Trigonal Fe2Co3Ni from first principles

The starting structure is that of Fe (Fm-3m), with 1/2 of the Fe replaced by Co and 1/6 of the Fe replaced by Ni in one ordered arrangement.

Method
PBE: plane-wave DFT (GPAW), gave the structure
MACE-MPA-0: machine-learned potential, relaxed for itself

Computing times, on virtual CPUs of a shared server
Method | k-points | One run
PBE (GPAW) | 17×17×3 | 4.4 min on 8 CPUs
MACE-MPA-0 | n/a | under 1 s on 1 CPU
One run is the wall time to compute the 6-atom cell from scratch, at fixed geometry with those k-points, plus any analysis of its bands, orbitals and charges, which differs between methods.

A machine-learned potential finds that this structure, once disturbed, distorts and gains at least 13 meV per atom. The density of states is a broadened average over interpolated bands, and can be 20% or more from the value at the Fermi level itself. The spins were started parallel, and another order may lie lower.

Structure
data_Fe2Co3Ni
_symmetry_space_group_name_H-M 'P3m1'
_symmetry_Int_Tables_number 156
_cell_length_a 2.511
_cell_length_b 2.511
_cell_length_c 12.398
_cell_angle_alpha 90
_cell_angle_beta 90
_cell_angle_gamma 120
loop_
_atom_site_label
_atom_site_fract_x
_atom_site_fract_y
_atom_site_fract_z
Fe1 0 0 0.9966
Fe2 0.3333 0.6667 0.1712
Co1 0 0 0.5026
Co2 0.3333 0.6667 0.6649
Co3 0.6667 0.3333 0.828
Ni1 0.6667 0.3333 0.3367

Properties
Property | Method and value
Formation energy (eV/atom) | PBE gives 0.040, MACE-MPA-0 gives 0.058
Spin moment per atom (μB) | PBE gives 1.78
Volume per atom (Å³) | PBE gives 11.28, MACE-MPA-0 gives 11.37
Bulk modulus (GPa) | MACE-MPA-0 gives 159
Density of states at E_F (states/eV per atom) | PBE gives 1.13

It has no band gap in PBE, and the states at the Fermi level are mainly Co d and Fe d.

Stability
At 0 K, MACE-MPA-0 finds no imaginary vibration at the zone centre. In PBE it is unstable against its elements.